Relaxed structures: SnSSe

In a sheet of SnSSe, every Sn atom was replaced by Ti, V or W. Each began in the structure of SnSSe, and the atoms and the in-plane lattice relaxed within its symmetry.

A sheet of TiSSe, relaxed in PBE (VASP):
6
Lattice="6.0213 0 0 0 3.4738 0 0 0 16.14" pbc="T T F"
Se 3.5 0.868 6.493
S 0.515 2.605 6.678
Ti 1.464 0.868 8.052
Ti 4.557 2.605 8.088
S 5.506 0.868 9.462
Se 2.521 2.605 9.647

A sheet of VSSe, spin-polarized, relaxed in PBE (VASP):
6
Lattice="5.6718 0 0 0 3.2565 0 0 0 16.1094" pbc="T T F"
Se 3.295 0.814 6.465
S 0.493 2.442 6.6
V 4.339 2.442 8.048
V 1.332 0.814 8.062
S 5.179 0.814 9.509
Se 2.377 2.442 9.644

A sheet of WSSe, relaxed in PBE (VASP):
6
Lattice="5.7718 0 0 0 3.2524 0 0 0 16.2073" pbc="T T F"
Se 3.377 0.813 6.201
S 0.466 2.439 6.81
W 4.038 2.439 8.04
W 1.734 0.813 8.167
S 5.306 0.813 9.398
Se 2.395 2.439 10.006

A sheet of TiSSe, held on the lattice of SnSSe, relaxed in PBE (VASP):
6
Lattice="6.5445 0 0 0 3.7887 0 0 0 16.2115" pbc="T T F"
Se 3.81 0.947 6.691
S 0.59 2.842 6.835
Ti 5.054 2.842 7.93
Ti 1.49 0.947 8.282
S 5.955 0.947 9.377
Se 2.734 2.842 9.521
